Orthorhombic NbW2TiSe8 from first principles

NbW2TiSe8 was derived from NbW2MoSe8 (Pmm2; itself made from WSe2 by substitution) by replacing Mo by Ti.

VASP relaxed the cell in r2SCAN+rVV10, with PBE PAW potentials (Ti_sv, Se, Nb_sv, W_sv), a 450 eV cutoff, Gaussian smearing of 0.1 eV. A copy was also relaxed with rev-vdW-DF2 (VASP).

Computing times, on virtual CPUs of a shared Intel Xeon server
Method | k-points | One run
r2SCAN+rVV10 (VASP) | 10×3×6 | 4 min on 8 CPUs
rev-vdW-DF2 (VASP) | 10×3×6 | 1.9 min on 12 CPUs
MS2 (VASP) | 10×3×6 | 14 min on 2 CPUs
One run is the wall time to compute the 12-atom cell from scratch, at fixed geometry with those k-points, plus any analysis of its bands, orbitals and charges, which differs between methods.

The density of states is a broadened average over interpolated bands, and can be 20% or more from the value at the Fermi level itself.

Property | r2SCAN+rVV10 | rev-vdW-DF2
Formation energy (eV/atom) | −0.807 | −0.718
Volume per atom (Å³) | 21.49 | 21.22
Density of states within 0.4 eV of E_F (states/eV per atom) | 0.46 | 0.56

It has no band gap in r2SCAN+rVV10, and the states at the Fermi level are mainly W d and Se p. The tight-binding model GFN1-xTB has no result, as it failed a test of convergence.

The crystal is orthorhombic (Pmm2). Its primitive cell in fractional coordinates:
a, b, c = 3.376, 12.961, 5.892 Å; α, β, γ = 90°, 90°, 90°
Se 0.5 0.8748 0.1687
Se 0 0.3764 0.3323
Se 0.5 0.1252 0.1687
Se 0 0.6236 0.3323
Se 0 0.8688 0.6611
Se 0.5 0.3709 0.8344
Se 0 0.1312 0.6611
Se 0.5 0.6291 0.8344
Nb 0.5 0 0.8208
Ti 0 0.5 0.6865
W 0 0 0.3427
W 0.5 0.5 0.157